Relaxed structures: Ge3Si2

Biaxial strain was applied to Ge3Si2 in the (100) plane. Positive strain is tensile. Indices refer to the conventional cell of the ordered crystal (Cm). On the cubic axes of the simpler crystal in which Si and Ge aren't told apart, (100) is of the type {322}. The atoms and the rest of the lattice relaxed, so that the only stress is the imposed one.

Ge3Si2 (R3m), relaxed in PBEsol (GPAW):
{"group": "R3m", "cell": {"a": 3.948, "c": 48.323}, "sites": [["Ge", "3a", 0, 0, 0.1506], ["Ge", "3a", 0, 0, 0.3495], ["Ge", "3a", 0, 0, 0.4002], ["Ge", "3a", 0, 0, 0.5501], ["Ge", "3a", 0, 0, 0.7511], ["Ge", "3a", 0, 0, 0.9985], ["Si", "3a", 0, 0, 0.2004], ["Si", "3a", 0, 0, 0.6001], ["Si", "3a", 0, 0, 0.8008], ["Si", "3a", 0, 0, 0.9487]]}

Ge3Si2 (R3m), -1.5% biaxial strain in the (100) plane, relaxed in PBEsol (GPAW):
{"group": "Cm", "cell": {"a": 6.887, "b": 3.889, "c": 16.023, "beta": 98.09}, "sites": [["Ge", "2a", 0.0488, 0.5, 0.6501], ["Ge", "2a", 0.1493, 0, 0.4514], ["Ge", "2a", 0.2502, 0.5, 0.253], ["Ge", "2a", 0.3482, 0, 0.0481], ["Ge", "2a", 0.4017, 0, 0.2009], ["Ge", "2a", 0.4997, 0.5, 0.9959], ["Si", "2a", 0.1012, 0.5, 0.8007], ["Si", "2a", 0.2014, 0, 0.6015], ["Si", "2a", 0.3019, 0.5, 0.4028], ["Si", "2a", 0.4476, 0.5, 0.8456]]}

Ge3Si2 (R3m), +1.5% biaxial strain in the (100) plane, relaxed in PBEsol (GPAW):
{"group": "Cm", "cell": {"a": 6.794, "b": 4.007, "c": 16.511, "beta": 98.06}, "sites": [["Ge", "2a", 0.0026, 0, 0.0047], ["Ge", "2a", 0.1012, 0.5, 0.7996], ["Ge", "2a", 0.1493, 0.5, 0.9514], ["Ge", "2a", 0.2479, 0, 0.7464], ["Ge", "2a", 0.3484, 0.5, 0.548], ["Ge", "2a", 0.4487, 0, 0.3493], ["Si", "2a", 0.0503, 0, 0.1537], ["Si", "2a", 0.2003, 0, 0.5978], ["Si", "2a", 0.3006, 0.5, 0.3991], ["Si", "2a", 0.4008, 0, 0.2]]}

Ge3Si2 (R3m), +3% biaxial strain in the (100) plane, relaxed in PBEsol (GPAW):
{"group": "Cm", "cell": {"a": 6.739, "b": 4.066, "c": 16.755, "beta": 98.15}, "sites": [["Ge", "2a", 0.0527, 0.5, 0.6509], ["Ge", "2a", 0.1528, 0, 0.4524], ["Ge", "2a", 0.2539, 0.5, 0.2542], ["Ge", "2a", 0.3526, 0, 0.0488], ["Ge", "2a", 0.3968, 0, 0.2001], ["Ge", "2a", 0.4957, 0.5, 0.9948], ["Si", "2a", 0.0982, 0.5, 0.7996], ["Si", "2a", 0.1982, 0, 0.6007], ["Si", "2a", 0.2982, 0.5, 0.4021], ["Si", "2a", 0.451, 0.5, 0.8464]]}

Ge3Si2 (R3m), +3% biaxial strain in the (100) plane, other dimensions held, relaxed in PBEsol (GPAW):
{"group": "Cm", "cell": {"a": 6.84, "b": 4.066, "c": 16.755, "beta": 98.31}, "sites": [["Ge", "2a", 0.0518, 0.5, 0.6507], ["Ge", "2a", 0.152, 0, 0.4521], ["Ge", "2a", 0.2526, 0.5, 0.2538], ["Ge", "2a", 0.3512, 0, 0.0486], ["Ge", "2a", 0.3982, 0, 0.2004], ["Ge", "2a", 0.4968, 0.5, 0.9952], ["Si", "2a", 0.0989, 0.5, 0.7999], ["Si", "2a", 0.199, 0, 0.6008], ["Si", "2a", 0.2992, 0.5, 0.4022], ["Si", "2a", 0.4501, 0.5, 0.8464]]}
